V3Co4Si (Pmmm)

V3Co4Si was modelled from V3Mn4Si (Pmmm) by replacing Mn by Co.

How was it computed?
We optimised the atoms and lattice with plane-wave r2SCAN in VASP, keeping the symmetry. For comparison we relaxed it with PBEsol (Quantum ESPRESSO) and the machine-learned potential MACE-MPA-0.

Computing times, on virtual CPUs of a shared Intel Xeon server
Method | k-points | One run
r2SCAN (VASP) | 14×10×5 | not given
PBEsol (Quantum ESPRESSO) | 14×10×5 | 4.7 min on 16 CPUs
MACE-MPA-0 | n/a | under 1 s on 1 CPU
One run is the wall time to compute the 8-atom cell from scratch, at fixed geometry with those k-points, plus any analysis of its bands, orbitals and charges, which differs between methods.

The density of states is a broadened average over interpolated bands, and can be 20% or more from the value at the Fermi level itself. Bulk V3Co4Si was computed with parallel spins. At its relaxed geometry under PBEsol, one antiparallel start ends about 25 meV per magnetic atom higher, and no other order was tried.

Where are the atoms?
The crystal is orthorhombic (Pmmm). Its primitive cell in POSCAR format:
V3Co4Si
1.0
2.8865 0 0
0 4.0191 0
0 0 8.0209
Si V Co
1 3 4
Direct
0 0 0.5
0 0 0
0 0.5 0.2516
0 0.5 0.7484
0.5 0.5 0
0.5 0.5 0.5
0.5 0 0.2582
0.5 0 0.7418

What does the calculation predict?
Property | Method and value
Formation energy (eV/atom) | r2SCAN gives −0.285, PBEsol gives −0.221, MACE-MPA-0 gives −0.212
Spin moment per atom (μB) | r2SCAN gives 0.87, PBEsol gives 0.78
Volume per atom (Å³) | r2SCAN gives 11.63, PBEsol gives 11.33, MACE-MPA-0 gives 11.62
Density of states at E_F (states/eV per atom) | r2SCAN gives 0.57, PBEsol gives 1.04

It has no band gap in r2SCAN, and the states at the Fermi level are mainly V d and Co d. LDA in the program VASP disagrees on the density of states at E_F, giving 1.42 states/eV per atom.

What is known of its stability?
At 0 K, MACE-MPA-0 finds it unstable, with imaginary vibration at the zone centre (down to 116i cm⁻¹).